Computed properties of Zr2ZnGa5 (Cmmm)

Zr2ZnGa5 was modelled from HfGa3 (I4/mmm) by replacing 16.7% of the Ga by Zn in an ordered pattern, then replacing Hf by Zr.

The DFT code relaxed the cell in PBEsol, with the DFT code's soft PAW datasets, plane waves to 420 eV, Gaussian smearing of 0.1 eV. A copy was also relaxed with the hybrid HSE06, the hybrid HISS+SOC and the machine-learned potential PET-MAD-S 1.6.

Computing times, on virtual CPUs of a shared AMD EPYC server
Method | k-points | One run
PBEsol | 8×8×7 | 48 s on 1 CPU
r2SCAN | 8×8×7 | 36 s on 1 CPU
HSE06 | 7×7×6 | 62 s on 6 CPUs
HISS+SOC | 7×7×6 | 3.6 min on 16 CPUs
PET-MAD-S 1.6 | n/a | under 1 s on 1 CPU
One run is the wall time to compute the 8-atom cell from scratch, at fixed geometry with those k-points, plus any analysis of its bands, orbitals and charges, which differs between methods.

HSE06 tends to make a metal's bands too wide and its moments too large, so a GGA is often nearer to measurement. HISS+SOC tends to make a metal's bands too wide and its moments too large, so a GGA is often nearer to measurement. HISS is a doubly range-separated hybrid on PBE, with exact exchange only at middle range. The density of states is a broadened average over interpolated bands, and can be 20% or more from the value at the Fermi level itself.

The crystal is orthorhombic (Cmmm). Its primitive cell in POSCAR format:
Zr2ZnGa5
1.0
-1.9401 -1.9401 -4.4739
1.9401 1.9401 -4.4739
3.8802 -3.8802 0
Zn Ga Zr
1 5 2
Direct
0.5 0.5 0
0 0 0.5
0 0.5 0.2472
0.5 0 0.7528
0.5 0 0.2472
0 0.5 0.7528
0 0 0
0.5 0.5 0.5

Property | PBEsol | HSE06 | HISS+SOC | PET-MAD-S 1.6
Formation energy (eV/atom) | −0.447 | −0.447 | n/a | −0.445
Volume per atom (Å³) | 16.84 | 17.31 | 17.11 | 17.08
Bulk modulus (GPa) | 109 | n/a | n/a | 100
Density of states at E_F (states/eV per atom) | 0.47 | 0.35 | 0.33 | n/a
Shear modulus (GPa) | 74 | n/a | n/a | 72
Debye temperature from elasticity (K) | 409 | n/a | n/a | 401
Highest phonon at Γ (cm⁻¹) | 252 | 252 | n/a | 258

It has no band gap in PBEsol, and the states at the Fermi level are mainly Zr d and Ga p. It has none in HSE06 or HISS+SOC either.

At 0 K, PBEsol finds it unstable, with imaginary vibration at the zone centre (down to 29i cm⁻¹).